Relaxed structures: SnGeSSe

Films of SnGeSSe with (110) faces were cut to different thicknesses. Each has the bulk's composition, and bare surfaces. Indices refer to the conventional cell of the ordered crystal (Pmc21). The in-plane lattice was held at the bulk's, and all atoms relaxed.

SnGeSSe (Pmc21), relaxed in PBEsol (GPAW):
{"group": "Pmc2_1", "cell": {"a": 3.91, "b": 4.217, "c": 10.985}, "sites": [["Ge", "2a", 0, 0.1603, 0.6295], ["S", "2a", 0, 0.2245, 0.8451], ["Se", "2b", 0.5, 0.2472, 0.1358], ["Sn", "2b", 0.5, 0.3585, 0.3897]]}

The (110) surface of SnGeSSe (Pmc21), 5.8 Å film, relaxed in PBEsol (GPAW):
16
Lattice="10.9859 0 0 0 5.7504 0 0 0 18.0825" pbc="T T F"
Se 3.656 3.875 6.299
Ge 3.593 0.771 6.436
S 1.314 0.88 7.106
Sn 1.043 3.556 7.254
Sn 6.968 5.639 8.394
S 7.661 2.49 8.491
Ge 4.356 3.65 8.674
Se 4.367 1.039 8.826
Se 9.86 5.233 9.256
Ge 9.849 2.622 9.409
S 2.168 3.782 9.591
Sn 1.475 0.633 9.688
Sn 6.536 2.716 10.828
S 6.807 5.392 10.977
Ge 9.086 5.501 11.647
Se 9.149 2.397 11.784

The (110) surface of SnGeSSe (Pmc21), 8.8 Å film, relaxed in PBEsol (GPAW):
24
Lattice="10.9859 0 0 0 5.7504 0 0 0 21.0022" pbc="T T F"
Se 3.955 3.969 6.897
Ge 3.918 0.786 7.015
S 1.6 1.006 6.952
Sn 1.268 3.647 7.004
S 7.245 2.556 8.497
Se 9.536 5.332 8.544
Sn 6.873 5.737 8.589
Ge 9.515 2.826 8.724
Ge 4.113 3.804 9.512
Sn 1.158 0.876 9.631
Se 4.065 1.107 9.632
S 1.684 3.907 9.671
S 7.177 5.501 11.331
Se 9.558 2.551 11.37
Sn 6.65 2.782 11.371
Ge 9.606 5.605 11.49
Ge 4.022 0.832 12.279
Sn 1.38 3.671 12.414
S 1.752 1.101 12.505
Se 4.043 4.076 12.458
Sn 6.761 0.011 13.998
Ge 9.411 2.872 13.987
S 7.093 2.652 14.051
Se 9.448 5.439 14.105

The (110) surface of SnGeSSe (Pmc21), 11.7 Å film, relaxed in PBEsol (GPAW):
32
Lattice="10.9859 0 0 0 5.7504 0 0 0 23.9219" pbc="T T F"
S 1.635 1.116 6.944
Se 3.972 4.063 6.854
Sn 1.251 3.789 7.033
Ge 3.985 0.939 7.084
S 7.227 2.629 8.529
Se 9.548 5.406 8.55
Sn 6.796 0.027 8.639
Ge 9.55 2.834 8.817
Ge 4.098 3.847 9.388
Sn 1.221 0.969 9.554
Se 4.05 1.204 9.673
S 1.711 4.01 9.651
Sn 6.694 2.853 11.237
Ge 9.521 5.683 11.187
S 7.144 5.543 11.262
Se 9.484 2.582 11.355
Se 3.991 4.211 12.567
Ge 4.028 1.11 12.735
S 1.651 1.25 12.66
Sn 1.201 3.941 12.685
Se 9.543 5.59 14.249
S 7.204 2.784 14.271
Sn 6.714 0.074 14.368
Ge 9.591 2.946 14.534
Ge 4.057 3.96 15.104
Sn 1.303 1.017 15.283
Se 4.055 1.387 15.372
S 1.734 4.165 15.392
Ge 9.478 0.104 16.838
Sn 6.744 3.005 16.889
S 7.128 5.678 16.978
Se 9.465 2.731 17.068

The (110) surface of SnGeSSe (Pmc21), 14.6 Å film, relaxed in PBEsol (GPAW):
40
Lattice="10.9859 0 0 0 5.7504 0 0 0 26.8415" pbc="T T F"
S 1.647 1.189 6.998
Se 3.999 4.14 6.974
Sn 1.28 3.853 7.073
Ge 3.985 0.994 7.158
S 7.245 2.724 8.582
Se 9.556 5.49 8.584
Sn 6.86 0.133 8.681
Ge 9.543 2.96 8.824
Ge 4.11 3.939 9.525
Sn 1.165 1.055 9.616
S 1.7 4.094 9.712
Se 4.048 1.283 9.751
S 7.148 5.66 11.343
Ge 9.545 0.031 11.414
Se 9.5 2.707 11.408
Sn 6.69 2.955 11.357
Ge 3.963 1.117 12.584
S 1.646 1.349 12.647
Sn 1.265 3.993 12.573
Se 3.977 4.299 12.669
S 7.139 2.83 14.195
Se 9.47 5.631 14.172
Sn 6.758 0.187 14.269
Ge 9.456 3.062 14.257
Se 4.007 1.472 15.434
Ge 4.053 4.149 15.428
Sn 1.197 1.225 15.484
S 1.655 4.27 15.499
S 7.193 0.086 17.13
Se 9.541 2.896 17.091
Sn 6.658 3.125 17.226
Ge 9.603 0.241 17.317
Ge 4.05 1.219 18.017
Sn 1.367 4.047 18.16
S 1.752 1.455 18.259
Se 4.063 4.44 18.258
Ge 9.478 3.186 19.684
Sn 6.773 0.327 19.769
S 7.14 2.99 19.843
Se 9.492 0.039 19.868
